Relaxed structures: Ta2SiS2

A second layer was laid on a sheet of Ta2SiS2, in different stackings. The atoms and the in-plane lattice relaxed, and the threefold axis kept the layers from sliding.

A sheet of Ta2SiS2, relaxed in PBE+D3(BJ) (GPAW):
5
Lattice="3.5038 0 0 -1.7519 3.0344 0 0 0 18.8867" pbc="T T F"
S 1.752 1.011 6.483
Ta 0 2.023 7.979
Si 0 0 9.443
Ta 1.752 1.011 10.908
S 0 2.023 12.404

A sheet of Ta2SiS2, two layers, parallel, S over S, relaxed in PBE+D3(BJ) (GPAW):
10
Lattice="3.5019 0 0 -1.7509 3.0327 0 0 0 28.5277" pbc="T T F"
S 1.751 1.011 6.71
Ta 0 2.022 8.207
Si 0 0 9.672
Ta 1.751 1.011 11.138
S 0 2.022 12.627
S 0 2.022 15.901
Ta 0 0 17.39
Si 1.751 1.011 18.855
Ta 0 2.022 20.321
S 0 0 21.818

A sheet of Ta2SiS2, two layers, parallel, S over Si, relaxed in PBE+D3(BJ) (GPAW):
10
Lattice="3.5041 0 0 -1.752 3.0346 0 0 0 27.8277" pbc="T T F"
S 1.752 1.012 6.664
Ta 0 2.023 8.159
Si 0 0 9.623
Ta 1.752 1.012 11.085
S 0 2.023 12.572
S 0 0 15.256
Ta 1.752 1.012 16.742
Si 0 2.023 18.205
Ta 0 0 19.669
S 1.752 1.012 21.164

A sheet of Ta2SiS2, two layers, parallel, S over Ta, relaxed in PBE+D3(BJ) (GPAW):
10
Lattice="3.5016 0 0 -1.7508 3.0325 0 0 0 27.8277" pbc="T T F"
S 1.751 1.011 6.58
Ta 0 2.022 8.076
Si 0 0 9.541
Ta 1.751 1.011 11.005
S 0 2.022 12.495
S 1.751 1.011 15.332
Ta 0 2.022 16.823
Si 0 0 18.287
Ta 1.751 1.011 19.751
S 0 2.022 21.248

A sheet of Ta2SiS2, two layers, turned 180°, S over S, relaxed in PBE+D3(BJ) (GPAW):
10
Lattice="3.5021 0 0 -1.751 3.0329 0 0 0 28.5277" pbc="T T F"
S 1.751 1.011 6.702
Ta 0 2.022 8.198
Si 0 0 9.663
Ta 1.751 1.011 11.129
S 0 2.022 12.618
S 0 2.022 15.91
Ta 1.751 1.011 17.398
Si 0 0 18.864
Ta 0 2.022 20.33
S 1.751 1.011 21.826
